Crystal record: Ni12AlSi3 (P4/mmm)

The starting structure is a calculated one from the Alexandria database (agm005877526).

Method
We optimised the atoms and lattice with plane-wave r2SCAN in our DFT code, keeping the symmetry. For comparison we relaxed it with the hybrid HSE06 (our DFT code), PBEsol (our DFT code) and the machine-learned potential MACE-MPA-0.

Computing times, on virtual CPUs of a shared AMD EPYC server
Method | k-points | One run
r2SCAN (our DFT code) | 9×9×2 | 66 s on 1 CPU
r2SCAN (VASP) | 9×9×2 | not given
PBEsol (our DFT code) | 9×9×2 | 32 s on 1 CPU
mBEEF (VASP) | 9×9×2 | not given
r2SCAN (our DFT code, second run) | 9×9×2 | 46 s on 1 CPU
HSE06 (our DFT code) | 9×9×2 | 66 s on 8 CPUs
HSE12 (our DFT code) | 9×9×2 | 1.9 min on 8 CPUs
MACE-MPA-0 | n/a | under 1 s on 1 CPU
One run is the wall time to compute the 16-atom cell from scratch, at fixed geometry with those k-points, plus any analysis of its bands, orbitals and charges, which differs between methods.

The properties listed below are for a state with no moment on Ni. HSE06 tends to make a metal's bands too wide and its moments too large, so a GGA is often nearer to measurement. The density of states is a broadened average over interpolated bands, and can be 20% or more from the value at the Fermi level itself.

Structure
The crystal is tetragonal, P4/mmm (No. 123), with a = 3.478 Å, c = 13.921 Å. Its sites are Al 1c (1/2, 1/2, 0); Si 1d (1/2, 1/2, 1/2), 2h (1/2, 1/2, 0.2502); Ni 1a (0, 0, 0), 1b (0, 0, 1/2), 2g (0, 0, 0.2533), 4i (0, 1/2, 0.1296), 4i (0, 1/2, 0.3762).

Properties
Formation energy (eV/atom): r2SCAN gives −0.430, HSE06 gives −0.392, PBEsol gives −0.508, MACE-MPA-0 gives −0.442
Volume per atom (Å³): r2SCAN gives 10.53, HSE06 gives 10.51, PBEsol gives 10.49, MACE-MPA-0 gives 10.90
Bulk modulus (GPa): PBEsol gives 231, MACE-MPA-0 gives 194
Density of states within 0.4 eV of E_F (states/eV per atom): r2SCAN gives 0.73, HSE06 gives 0.54, PBEsol gives 0.79
Shear modulus (GPa): PBEsol gives 113, MACE-MPA-0 gives 91
Debye temperature from elasticity (K): PBEsol gives 568, MACE-MPA-0 gives 513

It has no band gap in r2SCAN, and the states at the Fermi level are mainly Ni d. It has none in HSE06 or HSE12 either.

Stability
At 0 K, PBEsol finds no imaginary vibration at the zone centre.